Relaxed structures: CaSi

Hydrostatic pressure was applied to CaSi. The atoms and the lattice relaxed at each pressure.

CaSi (Cmcm), at 2 GPa, relaxed in PBE (GPAW):
{"group": "Cmcm", "cell": {"a": 4.482, "b": 10.638, "c": 3.865}, "sites": [["Ca", "4c", 0, 0.14, 0.75], ["Si", "4c", 0, 0.4304, 0.75]]}

CaSi (Cmcm), at 2 GPa, relaxed in r2SCAN (our DFT code):
{"group": "Cmcm", "cell": {"a": 4.487, "b": 10.571, "c": 3.868}, "sites": [["Ca", "4c", 0, 0.139, 0.75], ["Si", "4c", 0, 0.431, 0.75]]}

CaSi (Cmcm), at 4 GPa, relaxed in PBE (GPAW):
{"group": "Cmcm", "cell": {"a": 4.431, "b": 10.526, "c": 3.832}, "sites": [["Ca", "4c", 0, 0.1405, 0.75], ["Si", "4c", 0, 0.43, 0.75]]}

CaSi (Cmcm), at 4 GPa, relaxed in r2SCAN (our DFT code):
{"group": "Cmcm", "cell": {"a": 4.439, "b": 10.465, "c": 3.836}, "sites": [["Ca", "4c", 0, 0.1395, 0.75], ["Si", "4c", 0, 0.4306, 0.75]]}

CaSi (Cmcm), at 6 GPa, relaxed in PBE (GPAW):
{"group": "Cmcm", "cell": {"a": 4.385, "b": 10.43, "c": 3.803}, "sites": [["Ca", "4c", 0, 0.1409, 0.75], ["Si", "4c", 0, 0.4297, 0.75]]}

CaSi (Cmcm), at 6 GPa, relaxed in r2SCAN (our DFT code):
{"group": "Cmcm", "cell": {"a": 4.394, "b": 10.373, "c": 3.808}, "sites": [["Ca", "4c", 0, 0.1399, 0.75], ["Si", "4c", 0, 0.4303, 0.75]]}

CaSi (Cmcm), at 8 GPa, relaxed in PBE (GPAW):
{"group": "Cmcm", "cell": {"a": 4.343, "b": 10.345, "c": 3.776}, "sites": [["Ca", "4c", 0, 0.1412, 0.75], ["Si", "4c", 0, 0.4295, 0.75]]}

CaSi (Cmcm), at 8 GPa, relaxed in r2SCAN (our DFT code):
{"group": "Cmcm", "cell": {"a": 4.354, "b": 10.293, "c": 3.782}, "sites": [["Ca", "4c", 0, 0.1403, 0.75], ["Si", "4c", 0, 0.4301, 0.75]]}
